Magnetic moments of Nb2CrFeCo8 (P63mc)

The starting structure is that of NbCo3 (P63mc), with the Nb on one of its sites replaced by Cr, and the Co on one of its sites replaced by Fe.

Method
VASP relaxed the atoms and the lattice in PBE, with PBE PAW potentials (Cr_pv, Fe_pv, Co, Nb_pv), a 520 eV cutoff, Gaussian smearing of 0.1 eV and 7×7×2 k-points along the computed cell's own vectors. The spins are collinear and spin–orbit coupling is left out, so no moment has an orbital part. An atom's moment is the part within a sphere round it, so the atoms' moments needn't add up to the cell's. In a test, such moments on V to Ni lay typically 0.2 to 0.4 μB from measured ordered moments.

Computing times, on virtual CPUs of a shared Intel Xeon server
Method | k-points | Work | Runs | Total CPU time
PBE (VASP) | 7×7×2 | 1 cell of 24 atoms, relaxed | 3 | 3.8 h
A total includes any relaxation, mostly from another method's geometry, and further runs for band edges, spin states, other properties or references, whose cells and meshes can differ.

The PBE formation energy is against the pure elements, each relaxed by the same method, and has no fitted corrections. In a test on known compounds, such values lay typically 0.05 eV per atom from measured enthalpies, and over 0.18 in one case of ten. It doesn't show whether the crystal is stable against other compounds.

Structure
The crystal is hexagonal (P63mc). Its 24-atom cell in POSCAR format:
Nb2CrFeCo8
1.0
4.6941 0 0
-2.3471 4.0652 0
0 0 15.4612
Cr Fe Co Nb
2 2 16 4
Direct
0.6667 0.3333 0.1559
0.3333 0.6667 0.6559
0.3333 0.6667 0.8409
0.6667 0.3333 0.3409
0.9991 0.4995 0.4991
0.1637 0.3273 0.2512
0.1637 0.8363 0.2512
0.8363 0.6727 0.7512
0.3333 0.6667 0.3739
0.8363 0.1637 0.7512
0.5005 0.4995 0.4991
0.6727 0.8363 0.2512
0.0009 0.5005 0.9991
0.6667 0.3333 0.6266
0.3273 0.1637 0.7512
0.5005 0.0009 0.4991
0.3333 0.6667 0.1266
0.4995 0.5005 0.9991
0.6667 0.3333 0.8739
0.4995 0.9991 0.9991
0 0 0.9048
0 0 0.0968
0 0 0.4048
0 0 0.5968

Spin moments in μB, in the same order of atoms:
PBE: 2.45 2.45 2.70 2.70 1.10 1.38 1.38 1.38 1.25 1.38 1.10 1.38 1.10 1.32 1.38 1.10 1.32 1.10 1.25 1.10 −0.46 −0.25 −0.46 −0.25

Results
Net spin moment of the 24-atom cell: PBE gives 28.81 μB
Formation energy: PBE gives −0.015 eV/atom
Volume: PBE gives 12.29 Å³ per atom

In PBE the state given has antiparallel spins that don't cancel, and no gap or one of under 0.1 eV. Its spins started with sizes of 3 μB on Cr, 3 μB on Fe and 2.5 μB on Co. The crystal was relaxed from a start with parallel spins. No other order was tried, so the true one is left open. The relaxation kept the symmetry of the atoms and their starting spins. Any distortions of under 0.02 Å were then averaged out.